Relaxed structures: Ba3Sr2Nb4O15

In Ba3Sr2Nb4O15, every Sr atom was replaced by Ca or Pb. Each began in the structure of Ba3Sr2Nb4O15, and the atoms and the lattice relaxed within its symmetry.

Ba3Ca2Nb4O15 (P3m1), unstable to distortion according to a learned potential, relaxed in PBEsol (Quantum ESPRESSO) (doubtful: the result may have an error that comes from the set-up or the analysis):
{"group": "P3m1", "cell": {"a": 5.7, "c": 11.593}, "sites": [["Ba", "1b", "1/3", "2/3", 0.2066], ["Ba", "1c", "2/3", "1/3", 0.4287], ["Ba", "1c", "2/3", "1/3", 0.7887], ["Ca", "1a", 0, 0, 0.9832], ["Ca", "1b", "1/3", "2/3", 0.536], ["Nb", "1a", 0, 0, 0.3187], ["Nb", "1a", 0, 0, 0.6802], ["Nb", "1b", "1/3", "2/3", 0.8965], ["Nb", "1c", "2/3", "1/3", 0.1058], ["O", "3d", 0.0005, 0.5003, 0.0034], ["O", "3d", 0.1628, 0.3256, 0.8152], ["O", "3d", 0.1665, 0.333, 0.3946], ["O", "3d", 0.3327, 0.1663, 0.1957], ["O", "3d", 0.3329, 0.1665, 0.6097]]}

Ba3Ca2Nb4O15 (P3m1), unstable to distortion according to a learned potential, relaxed in r2SCAN (VASP) (doubtful: the result may have an error that comes from the set-up or the analysis):
{"group": "P3m1", "cell": {"a": 5.727, "c": 11.641}, "sites": [["Ba", "1b", "1/3", "2/3", 0.2064], ["Ba", "1c", "2/3", "1/3", 0.4296], ["Ba", "1c", "2/3", "1/3", 0.7892], ["Ca", "1a", 0, 0, 0.9906], ["Ca", "1b", "1/3", "2/3", 0.538], ["Nb", "1a", 0, 0, 0.3186], ["Nb", "1a", 0, 0, 0.6806], ["Nb", "1b", "1/3", "2/3", 0.8954], ["Nb", "1c", "2/3", "1/3", 0.1049], ["O", "3d", 0.0001, 0.5001, 0.003], ["O", "3d", 0.1639, 0.3277, 0.8147], ["O", "3d", 0.1657, 0.3315, 0.3936], ["O", "3d", 0.3313, 0.1656, 0.6102], ["O", "3d", 0.3326, 0.1663, 0.1941]]}

Ba3Ca2Nb4O15 (P3m1), held on the lattice of Ba3Sr2Nb4O15, relaxed in HSE06 (VASP) (doubtful: the result may have an error that comes from the set-up or the analysis):
{"group": "P3m1", "cell": {"a": 5.737, "c": 11.693}, "sites": [["Ba", "1b", "1/3", "2/3", 0.2049], ["Ba", "1c", "2/3", "1/3", 0.4317], ["Ba", "1c", "2/3", "1/3", 0.7896], ["Ca", "1a", 0, 0, 0.9888], ["Ca", "1b", "1/3", "2/3", 0.5329], ["Nb", "1a", 0, 0, 0.3162], ["Nb", "1a", 0, 0, 0.6824], ["Nb", "1b", "1/3", "2/3", 0.8967], ["Nb", "1c", "2/3", "1/3", 0.1047], ["O", "3d", 0.1642, 0.3285, 0.3912], ["O", "3d", 0.1649, 0.3299, 0.8167], ["O", "3d", 0.3282, 0.1641, 0.6124], ["O", "3d", 0.3347, 0.1674, 0.1934], ["O", "3d", 0.5001, 0.0001, 0.0037]]}

Ba3Ca2Nb4O15 (P3m1), held on the lattice of Ba3Sr2Nb4O15, relaxed in PBEsol (Quantum ESPRESSO) (doubtful: the result may have an error that comes from the set-up or the analysis):
{"group": "P3m1", "cell": {"a": 5.726, "c": 11.638}, "sites": [["Ba", "1b", "1/3", "2/3", 0.206], ["Ba", "1c", "2/3", "1/3", 0.4293], ["Ba", "1c", "2/3", "1/3", 0.7888], ["Ca", "1a", 0, 0, 0.9816], ["Ca", "1b", "1/3", "2/3", 0.5337], ["Nb", "1a", 0, 0, 0.3178], ["Nb", "1a", 0, 0, 0.6808], ["Nb", "1b", "1/3", "2/3", 0.8971], ["Nb", "1c", "2/3", "1/3", 0.1059], ["O", "3d", 0.0004, 0.5002, 0.0037], ["O", "3d", 0.1631, 0.3262, 0.816], ["O", "3d", 0.1659, 0.3318, 0.3938], ["O", "3d", 0.3316, 0.1658, 0.6105], ["O", "3d", 0.3337, 0.1669, 0.1957]]}

Ba3Ca2Nb4O15 (P3m1), held on the lattice of Ba3Sr2Nb4O15, relaxed in r2SCAN (VASP) (doubtful: the result may have an error that comes from the set-up or the analysis):
{"group": "P3m1", "cell": {"a": 5.757, "c": 11.702}, "sites": [["Ba", "1b", "1/3", "2/3", 0.2056], ["Ba", "1c", "2/3", "1/3", 0.4303], ["Ba", "1c", "2/3", "1/3", 0.7894], ["Ca", "1a", 0, 0, 0.9885], ["Ca", "1b", "1/3", "2/3", 0.5353], ["Nb", "1a", 0, 0, 0.3175], ["Nb", "1a", 0, 0, 0.6813], ["Nb", "1b", "1/3", "2/3", 0.8961], ["Nb", "1c", "2/3", "1/3", 0.1049], ["O", "3d", 0, 0.5, 0.0034], ["O", "3d", 0.1642, 0.3285, 0.8158], ["O", "3d", 0.165, 0.33, 0.3926], ["O", "3d", 0.3297, 0.1648, 0.6111], ["O", "3d", 0.3339, 0.1669, 0.1941]]}
